Trigonal Ge2MnTe4 from first principles

The starting structure is that of SnSb2Te4 (R-3m), with Sb replaced by equal parts of Mn and Ge and Sn replaced by Ge in one ordered arrangement.

How was it computed?
rev-vdW-DF2: plane-wave DFT (VASP), gave the structure

Computing times, on virtual CPUs of a shared server
Method | k-points | One run
rev-vdW-DF2 (VASP) | 11×11×11 | 4.2 min on 16 CPUs
One run is the wall time to compute the 7-atom cell from scratch, at fixed geometry with those k-points, plus any analysis of its bands, orbitals and charges, which differs between methods.

The density of states is a broadened average over interpolated bands, and can be 20% or more from the value at the Fermi level itself. The formation energy's elemental references include antiferromagnetic fcc Mn. The spins were started parallel, and another order may lie lower.

Where are the atoms?
The crystal is trigonal (R3m). Its primitive cell in fractional coordinates:
a, b, c = 4.026, 4.026, 13.545 Å; α, β, γ = 98.55°, 90°, 120°
Mn 0.4246 0.8492 0.2738
Ge 0.9992 0.9984 0.9976
Ge 0.5696 0.1391 0.7087
Te 0.1267 0.2535 0.3802
Te 0.8651 0.7302 0.5952
Te 0.2939 0.5878 0.8816
Te 0.7209 0.4418 0.1627

What does the calculation predict?
Property | rev-vdW-DF2
Formation energy (eV/atom) | −0.112
Spin moment per atom (μB) | 0.46
Volume per atom (Å³) | 26.76
Density of states at E_F (states/eV per atom) | 0.44

It has no band gap in rev-vdW-DF2, and the states at the Fermi level are mainly Mn d and Te p.